Relaxed structures from a DFT study of interstitial N in WO3 (P21/c)

They can include metastable forms and reference structures, such as a clean host or a free molecule. Learned potentials proposed many of the starting structures, and made any amorphous part.

A periodic cell (NO120W40, charge +1), relaxed in r2SCAN:
161
Lattice="5.0934 -10.3897 7.7434 -10.3788 -5.1948 -7.7494 5.4774 -10.3897 -7.7316" pbc="T T T"
W -3.57 -14.428 -13.825
O -3.597 -14.598 -11.662
O -1.004 -16.534 -11.558
O -6.464 -11.291 -11.621
O -5.224 -13.143 -9.988
O 0.047 -18.36 -9.926
O -2.548 -17.971 -9.906
W -3.721 -14.18 -9.946
W 1.563 -14.16 -9.936
O 0.049 -13.16 -9.916
O -2.542 -12.8 -9.857
O -4.806 -10.561 -9.519
W -1.044 -21.943 -9.379
O -2.204 -20.558 -9.363
W -1.037 -16.763 -9.391
O -4.807 -15.757 -9.45
O 0.491 -15.759 -9.43
O -2.203 -15.381 -9.406
W -6.336 -11.554 -9.419
W -1.046 -11.564 -9.395
O -7.492 -10.161 -9.421
O -2.208 -10.179 -9.434
O 1.511 -19.142 -7.78
O -3.798 -13.937 -7.789
O 1.508 -13.914 -7.769
O -3.778 -8.759 -7.79
O -1.078 -17.169 -7.681
O -6.336 -11.95 -7.711
O -1.064 -11.953 -7.68
O 4.22 -11.951 -7.656
O -6.332 -6.799 -7.693
O -1.03 -22.362 -7.647
W 1.469 -19.537 -6.069
O -2.674 -15.738 -6.06
W -3.831 -14.342 -6.079
W 1.439 -14.31 -6.062
O -2.661 -10.559 -6.061
O 2.619 -10.55 -6.058
W -3.813 -9.154 -6.079
W 1.456 -9.163 -6.07
O -7.922 -5.432 -6.121
O 2.645 -20.931 -6.035
O -0.046 -20.55 -6.037
O 2.617 -15.718 -6.047
O -0.066 -15.324 -6.035
O 5.22 -15.309 -6.022
O -5.349 -10.128 -6.025
O -0.07 -10.127 -6.02
O 5.209 -10.078 -5.976
O -5.344 -4.947 -6.032
O 3.055 -23.599 -5.637
W -1.439 -21.948 -5.612
O -2.307 -18.335 -5.579
O 3.001 -18.314 -5.574
O 0.388 -17.93 -5.558
O -2.283 -13.154 -5.571
O -7.543 -7.974 -5.561
O -2.259 -7.966 -5.575
O 3.042 -7.971 -5.601
O 0.432 -7.51 -5.551
W -1.143 -16.94 -5.532
W 4.096 -16.881 -5.524
O 3.006 -13.141 -5.55
O -4.885 -12.717 -5.538
O 0.405 -12.715 -5.535
O 5.694 -12.707 -5.528
W -6.419 -11.738 -5.525
W -1.155 -11.747 -5.527
W 4.147 -11.746 -5.509
O -4.843 -7.54 -5.536
W -6.387 -6.578 -5.525
W -1.128 -6.557 -5.529
N 0.579 -22.939 -5.26
O 1.166 -22.37 -4.386
O 1.47 -19.693 -3.928
O -3.838 -14.559 -3.91
O 1.441 -14.563 -3.911
O 6.734 -14.571 -3.903
O -3.824 -9.379 -3.918
O 1.461 -9.357 -3.925
O -3.837 -4.17 -3.914
O 4.064 -21.78 -3.822
O -1.213 -16.524 -3.826
O 4.059 -16.507 -3.811
O -6.522 -11.339 -3.814
O -1.222 -11.336 -3.82
O 4.061 -11.319 -3.807
O -1.203 -6.142 -3.823
W 1.371 -19.34 -2.21
W 6.652 -19.346 -2.187
O -0.146 -18.345 -2.195
O 5.138 -18.337 -2.184
O -2.748 -17.954 -2.162
W -3.92 -14.155 -2.204
W 1.368 -14.161 -2.2
W 6.645 -14.151 -2.201
O -5.438 -13.153 -2.187
O -0.149 -13.158 -2.185
O 5.131 -13.149 -2.205
O 2.534 -12.761 -2.163
W -3.905 -8.962 -2.214
W 1.367 -8.963 -2.214
O -0.147 -7.96 -2.196
O -2.744 -7.567 -2.166
O 2.542 -7.577 -2.152
W 1.364 -3.757 -2.208
O -0.15 -2.748 -2.186
O 2.544 -17.951 -2.13
O 7.825 -17.956 -2.108
O -2.747 -12.767 -2.149
O -2.744 -2.376 -2.144
O 5.575 -20.949 -1.718
W -1.238 -16.752 -1.651
O 0.294 -15.755 -1.702
O -4.997 -15.749 -1.698
O 5.586 -15.748 -1.683
O 2.899 -15.352 -1.665
W -1.233 -11.557 -1.664
O -4.992 -10.568 -1.715
O 0.3 -10.563 -1.726
O -2.389 -10.166 -1.676
O 2.884 -10.159 -1.658
W -1.233 -6.356 -1.659
O 0.297 -5.359 -1.709
O -2.39 -4.968 -1.668
O 8.171 -20.552 -1.634
W 4.053 -16.746 -1.64
O -2.399 -15.359 -1.644
W 4.033 -11.558 -1.649
O 6.584 -19.135 -0.034
O -4.005 -13.89 -0.022
O 1.328 -13.939 -0.038
O 6.519 -13.826 -0.039
O 1.277 -8.713 -0.042
O 1.319 -3.526 -0.039
O 4.028 -17.152 0.069
O 3.994 -11.956 0.062
O -1.252 -11.944 0.051
O -1.264 -6.76 0.052
O 7.613 -15.66 1.621
O 2.438 -15.746 1.697
O 5.001 -15.275 1.715
W 1.279 -14.35 1.67
W 6.388 -14.116 1.684
O 2.389 -10.516 1.694
O -0.249 -10.119 1.727
O 5.006 -10.103 1.723
W 1.194 -9.039 1.677
O 2.426 -5.352 1.677
W 1.285 -3.946 1.667
O 2.814 -7.946 2.148
O 2.81 -13.136 2.192
O 0.229 -12.726 2.179
O 5.459 -12.618 2.208
W -1.324 -11.766 2.196
W 3.799 -11.624 2.219
O 0.201 -7.493 2.196
O 6.52 -14.529 3.818
O 1.272 -9.336 3.831
O 3.816 -11.282 3.936
W 3.85 -11.552 6.107

A periodic cell (NO120W40, charge +3), relaxed in r2SCAN:
161
Lattice="5.0934 -10.3897 7.7434 -10.3788 -5.1948 -7.7494 5.4774 -10.3897 -7.7316" pbc="T T T"
W -3.532 -14.298 -13.82
O -3.677 -14.594 -11.67
O -1.042 -16.606 -11.555
O -6.317 -11.361 -11.568
W -3.714 -14.193 -9.961
W 1.563 -14.168 -9.97
O -2.56 -12.799 -9.951
O -0.003 -18.386 -9.91
O -5.251 -13.204 -9.902
O 0.035 -13.182 -9.918
O -2.635 -18.048 -9.759
O -2.227 -10.199 -9.451
W -1.095 -21.986 -9.386
O -2.293 -20.595 -9.352
W -1.033 -16.792 -9.379
O -4.81 -15.797 -9.434
O 0.458 -15.77 -9.423
O -2.226 -15.421 -9.447
W -6.354 -11.628 -9.393
W -1.058 -11.587 -9.399
O -4.831 -10.605 -9.429
O -7.505 -10.209 -9.364
O 1.497 -19.17 -7.801
O -3.727 -13.978 -7.774
O 1.599 -13.888 -7.801
O -3.788 -8.785 -7.783
O -1.146 -22.399 -7.683
O -1.075 -17.164 -7.654
O -6.408 -12.043 -7.687
O -1.132 -11.998 -7.694
O 4.171 -11.96 -7.694
O -6.384 -6.779 -7.71
O 2.583 -20.975 -6.058
O -0.127 -20.532 -6.066
W 1.42 -19.588 -6.098
O 2.613 -15.754 -6.086
O -0.022 -15.23 -6.057
W -3.788 -14.399 -6.072
W 1.665 -14.205 -6.081
O -2.727 -10.614 -6.052
O -5.435 -10.187 -6.1
O -0.102 -10.144 -6.075
W -3.894 -9.239 -6.09
W 1.425 -9.156 -6.1
O -7.946 -5.365 -6.06
O -5.338 -4.976 -6.053
O -2.646 -15.811 -6.029
O 5.197 -15.328 -6.036
O 2.6 -10.551 -6.033
O 5.227 -10.095 -6.05
O 0.349 -7.514 -5.655
O 2.995 -23.536 -5.555
O 0.376 -23.134 -5.561
O 2.978 -18.408 -5.579
O 0.448 -17.895 -5.583
W 4.088 -17.007 -5.568
W -0.921 -16.707 -5.569
O -2.284 -13.195 -5.551
O 3.048 -13.122 -5.572
O 0.408 -12.722 -5.579
O 5.669 -12.722 -5.55
O -7.584 -7.98 -5.598
O 2.951 -7.956 -5.559
O -4.901 -7.583 -5.572
W -1.273 -6.67 -5.571
W -1.156 -22.174 -5.531
O -2.144 -18.344 -5.467
O -4.902 -12.786 -5.54
W -6.417 -11.811 -5.531
W -1.141 -11.778 -5.544
W 4.24 -11.597 -5.542
O -2.324 -8.075 -5.482
W -6.427 -6.594 -5.538
O 1.443 -14.557 -3.953
O 6.75 -14.572 -3.958
O 1.376 -19.805 -3.93
O 4.022 -16.591 -3.866
O -3.885 -14.604 -3.932
O -3.943 -9.441 -3.931
O 1.377 -9.375 -3.937
O -1.191 -6.147 -3.891
O -3.863 -4.194 -3.945
O 4.109 -21.724 -3.84
O -1.101 -16.481 -3.835
O -6.528 -11.348 -3.84
O -1.202 -11.347 -3.842
O 4.116 -11.307 -3.82
W 1.319 -19.419 -2.22
W 6.61 -19.377 -2.224
O -0.185 -18.387 -2.189
O 5.072 -18.413 -2.191
O -2.771 -17.983 -2.179
O 2.484 -17.996 -2.192
O 7.769 -17.98 -2.199
W -3.934 -14.18 -2.228
W 1.374 -14.157 -2.243
W 6.609 -14.234 -2.232
O -5.461 -13.178 -2.179
O -0.159 -13.179 -2.198
O 5.101 -13.226 -2.18
O -2.763 -12.798 -2.219
O 2.529 -12.769 -2.207
W -3.947 -9.005 -2.228
W 1.341 -8.996 -2.226
O -0.176 -7.983 -2.188
O -2.786 -7.611 -2.236
O 2.513 -7.602 -2.187
O -0.154 -2.808 -2.156
O -2.751 -2.389 -2.222
W 1.361 -3.73 -1.853
O 5.553 -15.859 -1.848
O 5.562 -20.986 -1.678
O 8.159 -20.562 -1.708
W -1.204 -16.751 -1.671
W 3.973 -16.823 -1.71
O -5.01 -15.778 -1.704
O 0.312 -15.769 -1.689
O -2.403 -15.395 -1.726
O 2.877 -15.388 -1.737
W -1.259 -11.589 -1.681
W 4.041 -11.574 -1.657
O -5.067 -10.582 -1.691
O 0.265 -10.577 -1.696
O -2.438 -10.206 -1.716
O 2.875 -10.194 -1.692
W -1.262 -6.399 -1.693
O 0.259 -5.388 -1.665
O -2.423 -5.009 -1.738
O 6.604 -19.158 -0.066
O 1.341 -13.954 -0.055
O -3.919 -13.933 -0.056
O 1.341 -8.762 -0.051
O 3.94 -17.192 0.026
O -1.315 -12 0.026
O -1.339 -6.799 0.016
O 1.319 -3.485 -0.005
O 6.131 -14.182 0.142
O 4.001 -12.009 0.054
N 5.052 -14.824 0.343
O 5.03 -15.221 1.56
W 1.256 -14.355 1.648
O -0.274 -10.153 1.649
O 2.441 -15.775 1.663
O 7.652 -15.722 1.716
O 2.432 -10.573 1.703
O 5.055 -10.199 1.683
W 1.274 -9.152 1.654
O 2.369 -5.395 1.676
W 1.248 -4.013 1.778
O 0.18 -7.557 2.129
O 2.815 -13.174 2.166
O 0.197 -12.752 2.155
O 5.527 -12.797 2.243
W 3.939 -11.755 2.196
W -1.303 -11.712 2.186
O 2.779 -7.993 2.196
W 6.853 -14.213 2.299
O 1.185 -9.407 3.801
O 3.906 -11.364 3.902
O 6.567 -14.697 3.976
W 3.827 -11.553 6.072

A periodic cell (NO120W40, atomic moments summing to 0.8 μB), relaxed in r2SCAN:
161
Lattice="5.0934 -10.3897 7.7434 -10.3788 -5.1948 -7.7494 5.4774 -10.3897 -7.7316" pbc="T T T"
W -3.578 -14.455 -13.848
O -3.64 -14.604 -11.669
O -0.974 -16.544 -11.556
O -6.643 -11.261 -11.493
W -3.74 -14.167 -9.961
O -5.259 -13.165 -9.959
O 0.051 -18.37 -9.932
O -2.544 -17.977 -9.922
W 1.573 -14.177 -9.938
O 0.048 -13.179 -9.922
O -2.555 -12.794 -9.898
O -4.824 -10.579 -9.514
W -1.028 -21.96 -9.366
O -2.191 -20.563 -9.391
W -1.04 -16.763 -9.396
O -4.791 -15.77 -9.44
O 0.496 -15.773 -9.424
O -2.198 -15.38 -9.426
W -6.36 -11.562 -9.381
W -1.035 -11.582 -9.404
O -2.209 -10.198 -9.431
O -7.505 -10.157 -9.305
O 1.535 -19.116 -7.794
O -3.776 -13.936 -7.797
O 1.533 -13.94 -7.776
O -3.771 -8.775 -7.799
O -1.05 -22.336 -7.659
O -1.088 -17.183 -7.69
O -6.32 -11.984 -7.675
O -1.045 -11.963 -7.691
O 4.212 -12.01 -7.67
O -6.332 -6.814 -7.693
O 2.614 -20.937 -6.082
W 1.527 -19.49 -6.082
O -2.642 -15.739 -6.068
O -0.061 -15.338 -6.051
W 1.466 -14.358 -6.07
W -3.76 -14.31 -6.08
O -2.63 -10.555 -6.068
O 5.245 -10.182 -6.063
W -3.797 -9.18 -6.087
O -7.889 -5.434 -6.085
O -0.103 -20.436 -6.039
O 2.628 -15.757 -6.044
O 5.238 -15.339 -6.013
O 2.664 -10.564 -6.041
O -5.335 -10.151 -6.028
O -0.001 -10.142 -5.969
W 1.593 -9.095 -6.042
O -5.31 -4.967 -6.037
O 2.987 -23.571 -5.586
O -2.286 -18.348 -5.556
O 3.001 -18.334 -5.579
O 0.405 -17.911 -5.559
O -2.272 -13.12 -5.609
O -7.532 -7.98 -5.56
O -2.277 -7.967 -5.569
O 3.015 -7.92 -5.584
N 0.409 -23.172 -5.522
W -1.136 -16.947 -5.527
W 4.179 -16.903 -5.522
O 3.012 -13.179 -5.532
O 0.421 -12.757 -5.533
O -4.89 -12.748 -5.527
O 5.7 -12.749 -5.511
W -6.414 -11.759 -5.52
W 4.151 -11.78 -5.506
W -1.061 -11.694 -5.531
O -4.838 -7.564 -5.542
O 0.405 -7.546 -5.536
W -6.356 -6.577 -5.526
W -1.122 -6.577 -5.521
W -1.17 -21.927 -5.45
O 0.725 -22.327 -4.599
O 1.466 -19.735 -3.931
O -3.814 -14.577 -3.917
O 1.443 -14.597 -3.906
O 6.745 -14.598 -3.901
O -3.824 -9.399 -3.927
O 1.497 -9.361 -3.89
O -3.831 -4.19 -3.916
O 4.053 -21.762 -3.825
O -1.196 -16.533 -3.819
O 4.088 -16.538 -3.808
O -1.19 -11.355 -3.811
O -6.499 -11.339 -3.816
O 4.09 -11.339 -3.806
O -1.196 -6.155 -3.814
W 1.382 -19.37 -2.215
W 6.673 -19.367 -2.177
O -0.138 -18.365 -2.197
O 5.151 -18.367 -2.164
O -2.74 -17.976 -2.167
O 2.551 -17.979 -2.15
W -3.905 -14.18 -2.21
W 1.382 -14.177 -2.2
W 6.673 -14.176 -2.196
O -5.421 -13.171 -2.179
O -0.141 -13.183 -2.176
O 5.149 -13.175 -2.184
O -2.739 -12.784 -2.164
O 2.55 -12.786 -2.166
W -3.909 -8.978 -2.222
W 1.369 -8.992 -2.177
O -0.151 -7.992 -2.181
O -2.741 -7.586 -2.179
W 1.38 -3.783 -2.192
O -0.147 -2.788 -2.187
O -2.743 -2.391 -2.17
O 7.839 -17.974 -2.126
O 2.519 -7.591 -2.066
O 5.58 -20.967 -1.715
W -1.216 -16.775 -1.655
O -4.984 -15.78 -1.7
O 0.309 -15.775 -1.684
O 5.591 -15.773 -1.679
O -2.381 -15.385 -1.672
O 2.905 -15.38 -1.667
W -1.234 -11.581 -1.661
O -4.971 -10.574 -1.699
O 0.307 -10.595 -1.698
O -2.377 -10.18 -1.681
W -1.227 -6.384 -1.66
O 0.3 -5.386 -1.69
O -2.385 -4.989 -1.68
O 8.185 -20.58 -1.645
W 4.063 -16.771 -1.64
W 4.063 -11.58 -1.645
O 2.901 -10.191 -1.65
O -3.943 -13.973 -0.063
O 6.632 -19.146 -0.023
O 1.345 -13.939 -0.038
O 6.592 -13.901 -0.033
O 1.294 -8.769 -0.021
O 1.309 -3.515 -0.022
O 4.022 -17.176 0.07
O -1.273 -11.982 0.052
O 4.035 -11.983 0.066
O -1.269 -6.786 0.052
O 2.458 -15.74 1.691
O 7.698 -15.728 1.657
O 5.034 -15.332 1.711
W 1.315 -14.344 1.672
W 6.523 -14.3 1.674
O 2.443 -10.543 1.698
O -0.258 -10.158 1.734
O 5.065 -10.137 1.735
W 1.265 -9.157 1.69
O 2.443 -5.357 1.666
W 1.315 -3.942 1.679
O 2.812 -13.121 2.179
O 0.19 -12.757 2.192
O 5.498 -12.732 2.224
W -1.337 -11.778 2.199
W 3.97 -11.701 2.224
O 2.794 -7.949 2.177
O 0.195 -7.555 2.204
O 6.553 -14.588 3.846
O 1.273 -9.374 3.841
O 3.892 -11.326 3.936
W 3.867 -11.585 6.099

A periodic cell (NO120W40, charge +2, atomic moments summing to 0.8 μB), relaxed in r2SCAN:
161
Lattice="5.0934 -10.3897 7.7434 -10.3788 -5.1948 -7.7494 5.4774 -10.3897 -7.7316" pbc="T T T"
W -3.653 -14.358 -13.81
O -1 -16.421 -11.572
O -3.68 -14.622 -11.646
O -6.302 -11.35 -11.563
O 0.04 -18.373 -10.004
O -2.58 -17.996 -10.03
W -3.76 -14.174 -9.947
W 1.582 -14.17 -9.946
O -5.266 -13.179 -9.938
O 0.04 -13.19 -9.886
O -2.569 -12.816 -9.925
W -1.037 -16.739 -9.72
O -2.246 -10.204 -9.45
W -1.057 -21.971 -9.4
O -2.229 -20.587 -9.434
O -4.817 -15.785 -9.397
O 0.454 -15.796 -9.395
O -2.215 -15.419 -9.413
W -6.356 -11.574 -9.401
W -1.054 -11.592 -9.405
O -4.836 -10.568 -9.432
O -7.513 -10.184 -9.427
O -1.163 -17.425 -7.863
O 1.504 -19.138 -7.788
O -3.79 -13.944 -7.794
O 1.58 -13.942 -7.792
O -3.798 -8.732 -7.782
O -1.113 -22.384 -7.694
O -6.398 -11.993 -7.695
O -1.122 -11.986 -7.697
O 4.142 -12.018 -7.681
O -6.419 -6.949 -7.597
O -0.05 -15.411 -6.209
O -0.067 -20.556 -6.052
W 1.464 -19.568 -6.08
W -1.164 -17.065 -6.131
O -2.625 -15.751 -6.121
O 5.217 -15.376 -6.096
W 1.466 -14.365 -6.094
W -3.841 -14.341 -6.088
O -2.658 -10.559 -6.074
O -5.345 -10.174 -6.051
W -3.822 -9.184 -6.081
W 1.465 -9.169 -6.074
O -7.942 -5.367 -6.059
O 2.615 -20.947 -6.048
O 2.628 -15.749 -6.018
O 2.627 -10.563 -6.035
O -0.06 -10.18 -6.037
O 5.223 -10.186 -6.047
O 0.368 -23.162 -5.553
O 0.344 -17.916 -5.592
O -2.327 -13.146 -5.578
O -4.917 -12.783 -5.559
O 0.357 -12.8 -5.58
O 5.651 -12.779 -5.551
O 2.968 -7.956 -5.554
O 0.373 -7.578 -5.566
W -6.446 -6.589 -5.598
O 2.967 -23.55 -5.542
W -1.158 -22.144 -5.527
O 2.96 -18.351 -5.538
O -2.304 -18.321 -5.54
W 4.133 -16.973 -5.521
O 2.954 -13.165 -5.51
W -6.449 -11.764 -5.532
W -1.143 -11.763 -5.533
W 4.125 -11.773 -5.511
O -2.32 -7.969 -5.534
O -7.606 -7.948 -5.47
O -4.932 -7.572 -5.511
W -1.152 -6.589 -5.524
O 1.39 -19.769 -3.928
O -1.194 -16.157 -3.922
N -1.155 -14.975 -3.919
O -3.805 -14.631 -3.902
O 1.3 -14.631 -3.905
O 6.648 -14.638 -3.913
O -3.846 -9.429 -3.928
O 1.414 -9.396 -3.912
O -3.911 -4.237 -3.913
O 4.083 -21.757 -3.812
O 4.107 -16.553 -3.817
O -6.487 -11.359 -3.825
O -1.198 -11.392 -3.817
O 4.097 -11.356 -3.807
O -1.178 -6.156 -3.821
W 1.363 -19.387 -2.218
W 6.652 -19.384 -2.2
O 5.116 -18.382 -2.163
O -0.187 -18.347 -2.216
O -2.733 -17.977 -2.248
O 2.514 -17.997 -2.193
O 7.813 -17.994 -2.176
W -3.919 -14.194 -2.188
W 1.382 -14.198 -2.18
W 6.638 -14.195 -2.213
O -5.425 -13.189 -2.196
O 5.115 -13.192 -2.158
O -2.732 -12.834 -2.161
O 2.526 -12.817 -2.222
W -3.902 -9.004 -2.226
W 1.37 -8.993 -2.205
O -0.153 -7.98 -2.166
O -2.75 -7.609 -2.199
O 2.526 -7.595 -2.177
W 1.359 -3.792 -2.214
O -0.152 -2.783 -2.167
O -2.752 -2.398 -2.239
O -0.142 -13.191 -2.097
O 5.547 -20.97 -1.681
O 8.15 -20.592 -1.677
O -5.017 -15.778 -1.657
O 2.848 -15.422 -1.711
O -5.02 -10.576 -1.694
O 0.271 -10.58 -1.682
O -2.421 -10.217 -1.695
O 2.87 -10.21 -1.696
W -1.235 -6.399 -1.661
O 0.275 -5.367 -1.664
O -2.417 -5.009 -1.712
W 4.051 -16.806 -1.648
O 0.222 -15.815 -1.631
O 5.546 -15.779 -1.643
O -2.426 -15.473 -1.617
W -1.233 -11.597 -1.643
W 4.048 -11.593 -1.646
W -1.255 -16.863 -1.538
O 6.609 -19.158 -0.039
O -3.965 -13.956 -0.043
O 1.368 -13.966 -0.039
O 6.635 -13.93 -0.039
O 1.335 -8.772 -0.044
O -1.325 -6.806 0.043
O 1.369 -3.524 -0.032
O 3.953 -17.209 0.057
O -1.308 -11.987 0.068
O 3.951 -12.012 0.057
O -0.252 -15.388 1.642
O 2.433 -15.763 1.711
O 7.719 -15.733 1.712
O 5.024 -15.374 1.653
W 1.272 -14.378 1.668
W 6.521 -14.365 1.662
O 2.442 -10.559 1.71
O -0.255 -10.18 1.691
O 5.056 -10.189 1.7
W 1.259 -9.175 1.663
O 2.438 -5.348 1.704
W 1.239 -3.982 1.662
O 2.774 -13.167 2.226
O 0.181 -12.785 2.184
O 5.464 -12.773 2.184
W -1.335 -11.784 2.212
W 3.93 -11.772 2.229
O 2.774 -7.957 2.192
O 0.18 -7.579 2.167
O 6.489 -14.595 3.826
O 1.217 -9.399 3.825
O 3.909 -11.348 3.932
W 3.85 -11.582 6.095

A periodic cell (NO48W16, charge +3), relaxed in r2SCAN:
65
Lattice="0 -10.3897 0 10.5708 0 0.0118 5.0934 -5.1948 7.7434" pbc="T T T"
O 1.236 -8.775 0.046
O 6.542 -3.606 0.009
O 3.942 -6.728 0.101
O 9.254 -1.546 0.103
O 9.139 -6.819 0.171
O 5.008 -10.183 1.66
W 6.516 -9.198 1.705
O 10.253 -4.983 1.671
W 1.204 -4.028 1.684
W 6.395 -3.83 1.743
W 3.741 -1.393 1.721
O 2.41 -10.566 1.807
O 7.71 -10.56 1.829
O 10.311 -10.167 1.839
W 11.691 -9.011 1.795
O 2.38 -5.393 1.82
O 4.984 -4.949 1.793
O 7.642 -5.354 1.885
O 5.482 -7.556 2.137
O 5.418 -2.293 2.119
O 2.791 -8.004 2.211
O 10.711 -7.497 2.235
W 9.045 -6.479 2.206
O 2.779 -2.822 2.191
O 8.053 -2.799 2.208
O 10.768 -2.395 2.166
W 9.212 -11.804 2.268
O 8.089 -7.959 2.281
W 3.934 -6.602 2.255
O 11.805 -9.342 3.918
O 6.577 -9.162 3.856
O 11.687 -4.234 3.902
O 6.397 -4.056 3.927
O 9.182 -11.478 3.995
O 3.991 -11.408 3.952
O 3.922 -6.265 3.985
O 9.206 -6.023 3.999
N 5.15 -10.992 4.194
O 5.26 -10.756 5.464
W 6.339 -14.104 5.647
O 12.655 -12.675 5.574
W 6.671 -8.951 5.596
W 11.666 -8.918 5.62
O 10.132 -7.971 5.585
O 7.534 -7.399 5.561
W 11.792 -4.032 5.631
O 4.747 -13.186 5.739
O 7.485 -12.712 5.689
O 4.899 -8.107 5.739
O 12.833 -7.531 5.682
O 10.147 -13.286 5.755
W 9.075 -6.254 5.849
O 7.943 -10.163 5.986
O 13.294 -4.952 5.984
W 9.237 -11.746 6.112
O 10.628 -10.59 6.079
O 13.279 -10.142 6.144
W 14.541 -6.567 6.114
O 5.381 -5.416 6.082
O 7.991 -4.875 6.104
W 14.04 -11.749 6.204
O 10.685 -5.464 6.201
O 11.791 -13.988 7.744
O 6.408 -8.904 7.68
O 8.923 -6.885 7.696

A periodic cell (NO48W16, charge +3), relaxed in r2SCAN:
65
Lattice="0 -10.3897 0 10.5708 0 0.0118 5.0934 -5.1948 7.7434" pbc="T T T"
O 3.786 -6.888 0.012
O 9.052 -6.56 0.011
O 5.047 -5.013 1.531
W 6.452 -9.106 1.64
W 1.164 -3.883 1.631
O 4.976 -10.145 1.676
O 2.426 -5.333 1.746
O 10.3 -4.97 1.674
W 6.513 -4.028 1.745
O 7.653 -10.572 1.762
O 10.225 -10.113 1.817
O 10.827 -7.566 1.776
O 5.464 -2.364 1.798
O 5.434 -7.533 2.046
O 7.692 -5.374 1.958
O 2.358 -10.55 2.069
O 8.106 -8.003 2.109
W 9.254 -6.63 2.134
O 2.788 -2.772 2.107
O 10.699 -2.329 2.052
W 3.942 -11.787 2.158
W 9.079 -11.745 2.237
W 11.717 -9.223 2.245
W 3.811 -6.541 2.191
O 2.732 -7.981 2.293
O 8.017 -2.797 2.332
O 6.086 -4.05 3.72
O 6.472 -9.354 3.81
O 11.741 -4.143 3.811
O 4.112 -11.591 3.898
O 9.237 -11.359 3.944
O 9.401 -6.417 3.879
O 3.957 -6.16 3.908
O 11.431 -9.28 4.003
O 7.466 -12.625 5.412
W 6.417 -3.651 5.387
O 12.863 -12.744 5.518
W 6.591 -9.049 5.529
O 12.701 -7.565 5.506
O 7.563 -7.523 5.499
W 11.896 -3.859 5.531
O 10.167 -13.201 5.632
O 4.889 -7.983 5.588
O 7.936 -4.861 5.607
O 13.246 -10.127 5.743
O 4.88 -13.251 5.872
W 11.545 -9.085 5.929
O 13.334 -4.974 5.917
W 14.387 -11.506 6.029
O 5.354 -10.564 6.037
O 8.029 -10.155 5.965
O 10.103 -8.038 5.952
W 14.204 -6.707 5.976
W 9.062 -6.282 5.998
O 10.613 -5.382 6.025
W 9.135 -11.759 6.061
O 10.662 -10.666 6.248
O 5.501 -5.446 6.22
N 5.875 -5.368 7.443
O 6.457 -14.649 7.621
O 11.713 -14.016 7.657
O 12.015 -8.857 7.717
O 6.413 -8.774 7.652
O 14.172 -6.839 7.72
O 8.767 -6.462 7.72

A periodic cell (NO48W16, atomic moments summing to 0.8 μB), relaxed in r2SCAN:
65
Lattice="0 -10.3897 0 10.5708 0 0.0118 5.0934 -5.1948 7.7434" pbc="T T T"
O 1.282 -8.599 0.044
O 4.096 -6.798 0.024
O 9.298 -1.65 0.037
O 3.979 -1.639 0.035
O 9.208 -6.831 0.072
O 2.347 -10.619 1.614
W 6.531 -9.24 1.649
O 7.554 -5.318 1.564
W 6.469 -3.685 1.649
O 7.713 -10.601 1.682
O 10.39 -10.27 1.727
O 4.978 -10.171 1.728
W 1.391 -8.979 1.742
O 2.469 -5.435 1.651
O 10.301 -5.114 1.725
O 5.02 -4.916 1.734
W 1.258 -4.094 1.661
O 3.124 -8.129 2.031
O 8.012 -2.772 2.098
W 3.738 -11.704 2.207
W 9.357 -11.69 2.173
O 8.013 -7.999 2.173
O 5.627 -7.526 2.181
W 4.105 -6.553 2.173
W 8.861 -6.41 2.176
O 2.731 -2.824 2.173
O 10.704 -2.52 2.209
O 5.369 -2.304 2.222
N 10.485 -7.714 2.325
O 11.618 -7.243 2.716
O 6.512 -9.461 3.825
O 11.867 -9.483 3.843
O 11.821 -4.288 3.824
O 6.511 -4.181 3.834
O 9.183 -11.395 3.906
O 3.719 -11.324 3.918
O 3.921 -6.233 3.9
O 8.932 -6.067 3.896
O 10.167 -7.984 5.436
O 4.876 -13.192 5.549
W 6.534 -9.131 5.546
W 11.691 -8.974 5.529
W 11.824 -3.932 5.542
W 6.406 -3.78 5.53
O 10.216 -13.238 5.557
O 7.59 -12.8 5.599
O 12.86 -12.821 5.569
O 4.931 -8.045 5.58
O 7.57 -7.629 5.576
O 12.881 -7.614 5.564
W 9.221 -11.723 6.035
O 5.298 -10.622 6.023
O 10.625 -10.57 6.022
O 7.942 -10.269 6.018
O 10.581 -5.424 5.99
O 13.23 -5.079 6.017
W 14.331 -11.595 6.11
W 14.501 -6.531 6.058
W 9.049 -6.401 6.077
O 5.336 -5.375 6.068
O 7.89 -5.01 6.137
O 13.182 -10.2 6.151
O 11.657 -14.05 7.672
O 6.365 -8.863 7.698
O 11.541 -8.613 7.661
